Computed properties of NaCuO (F-43m)

This crystal was built from NaLiO (F-43m; itself made from Li2O by substitution) by replacing Li by Cu.

Structure relaxed by PBE in the program ABINIT. Relaxed separately: the machine-learned potential SevenNet-0 and PBEsol (GPAW).

Computing times, on virtual CPUs of a shared server
Method | k-points | One run
PBE (ABINIT) | 12×12×12 | not given
PBEsol (GPAW) | 12×12×12 | 74 s on 2 CPUs
r2SCAN+D3(BJ) (GPAW) | 12×12×12 | 7.2 min on 2 CPUs
SevenNet-0 | n/a | under 1 s on 1 CPU
One run is the wall time to compute the 3-atom cell from scratch, at fixed geometry with those k-points, plus any analysis of its bands, orbitals and charges, which differs between methods.

A machine-learned potential finds that this structure, once disturbed, distorts and gains at least 391 meV per atom.

The crystal is cubic (F-43m). Its primitive cell in POSCAR format:
NaCuO
1.0
0 2.6742 2.6742
2.6742 0 2.6742
2.6742 2.6742 0
Cu O Na
1 1 1
Direct
0.25 0.25 0.25
0 0 0
0.75 0.75 0.75

Property | PBE | SevenNet-0 | PBEsol
Formation energy (eV/atom) | −0.424 | −0.499 | n/a
Volume per atom (Å³) | 12.75 | 12.64 | 12.10
Highest TO phonon at Γ (cm⁻¹) | n/a | 296 | n/a

It has no band gap in PBE.

A sample of this composition has been made, with a cell that fits I4/mmm (quoted by Hoppe et al., 1969).

At 0 K, local-orbital PBE in the program SIESTA finds it unstable, with imaginary vibration at the zone centre (down to 97i cm⁻¹).